Orthorhombic Ca3MgAg5La3 from first principles

Ca3MgAg5La3 was built from CaMg2La (Fm-3m) by replacing 83.3% of the Mg by Ag in an ordered pattern.

Structure relaxed by PBEsol in a DFT program. Relaxed separately: the hybrid HISS, the machine-learned potential PET-OMAD-S and r2SCAN.

Computing times, on virtual CPUs of a shared AMD EPYC server
Method | k-points | One run
PBEsol | 6×6×6 | 2.4 min on 1 CPU
r2SCAN | 6×6×6 | 2.4 min on 1 CPU
HISS | 6×6×6 | 2.1 min on 16 CPUs
PET-OMAD-S | n/a | under 1 s on 1 CPU
One run is the wall time to compute the 12-atom cell from scratch, at fixed geometry with those k-points, plus any analysis of its bands, orbitals and charges, which differs between methods.

HISS tends to make a metal's bands too wide and its moments too large, so a GGA is often nearer to measurement. HISS is a doubly range-separated hybrid on PBE, with exact exchange only at middle range. The density of states is a broadened average over interpolated bands, and can be 20% or more from the value at the Fermi level itself.

The crystal is orthorhombic (Imm2). Its primitive cell in fractional coordinates:
a, b, c = 5.255, 7.491, 9.124 Å; α, β, γ = 65.76°, 106.74°, 90°
Ag 0.1667 0.0879 0.3333
Ag 0.5105 0.7369 0.021
Ag 0.8228 0.4246 0.6457
Ag 0.4995 0.2528 0.999
Ag 0.8339 0.9184 0.6677
Mg 0.1667 0.5803 0.3333
Ca 0.9968 0.0082 0.9935
Ca 0.3366 0.6684 0.6732
Ca 0.6667 0.3215 0.3333
La 0.3385 0.1564 0.677
La 0.6667 0.8445 0.3333
La 0.9948 0.5 0.9897

At 0 K, PBEsol finds no imaginary vibration at the zone centre. Its PBEsol energy of mixing from CaMg2La and CaAg2La in the Fm-3m structure is +10 meV/atom.

Property | PBEsol | HISS | PET-OMAD-S | r2SCAN
Formation energy (eV/atom) | −0.245 | n/a | −0.255 | −0.261
Volume per atom (Å³) | 25.89 | 27.97 | 26.40 | 27.01
Bulk modulus (GPa) | 49 | n/a | 44 | 46
Density of states within 0.4 eV of E_F (states/eV per atom) | 0.75 | 0.64 | n/a | 0.72
Shear modulus (GPa) | 20 | n/a | 18 | 18
Debye temperature from elasticity (K) | 206 | n/a | 197 | 201

It has no band gap in PBEsol. It has none in HISS either.